Orthorhombic Ca2NiAuIn4 from first principles

Ca2NiAuIn4 was built from CaNiIn2 (Cmcm) by replacing 50% of the Ni by Au in an ordered pattern.

We optimised the atoms and lattice with plane-wave r2SCAN, keeping the symmetry. For comparison we relaxed it with the hybrid HSE06 and PBEsol.

Computing times, on virtual CPUs of a shared AMD EPYC server
Method | k-points | One run
r2SCAN | 9×9×5 | 2.6 min on 1 CPU
PBEsol | 9×9×5 | 79 s on 1 CPU
r2SCAN (second run) | 9×9×5 | 90 s on 1 CPU
HSE06 | 7×7×4 | 86 s on 6 CPUs
HSE03 | 7×7×4 | 78 s on 6 CPUs
PBEsol+DMFT (w2dynamics) | 8×8×4 | not given
One run is the wall time to compute the 8-atom cell from scratch, at fixed geometry with those k-points, plus any analysis of its bands, orbitals and charges, which differs between methods. DMFT's k-points and times are for primitive cells, which can have fewer atoms, and one run covers its bands and all the iterations of its loop.

The properties listed below are for a state with no moment on Ni. HSE06 tends to make a metal's bands too wide and its moments too large, so a GGA is often nearer to measurement. The density of states is a broadened average over interpolated bands, and can be 20% or more from the value at the Fermi level itself.

The crystal is orthorhombic (Amm2). Its primitive cell in POSCAR format:
Ca2NiAuIn4
1.0
2.2088 -5.3158 0
2.2088 5.3158 0
0 0 7.6819
Ca Au Ni In
2 1 1 4
Direct
0.9317 0.0683 0.25
0.0632 0.9368 0.75
0.2164 0.7836 0.25
0.7846 0.2154 0.75
0.6457 0.3543 0.0379
0.3564 0.6436 0.938
0.3564 0.6436 0.562
0.6457 0.3543 0.4621

Property | Method and value
Formation energy (eV/atom) | r2SCAN gives −0.533, HSE06 gives −0.499, PBEsol gives −0.486
Volume per atom (Å³) | r2SCAN gives 22.55, HSE06 gives 22.77, PBEsol gives 21.98
Bulk modulus (GPa) | HSE06 gives 61, PBEsol gives 66
Density of states within 0.4 eV of E_F (states/eV per atom) | r2SCAN gives 0.38, HSE06 gives 0.31, PBEsol gives 0.41
Shear modulus (GPa) | HSE06 gives 36, PBEsol gives 33
Debye temperature from elasticity (K) | HSE06 gives 259, PBEsol gives 247

It has no band gap in r2SCAN. It has none in HSE06 or HSE03 either. Dynamical mean-field theory (PBEsol+DMFT in w2dynamics; U = 8.5 eV and J = 0.93 eV on Ni d) describes the paramagnet at 600 K. Such results depend on U and J. The paramagnet is a Fermi liquid. It has a mass enhancement of 1.1 and no large unscreened d moment.

At 0 K, r2SCAN finds no imaginary vibration at the zone centre. Its r2SCAN energy of mixing from CaNiIn2 and CaAuIn2 in the Cmcm structure is +6 meV/atom.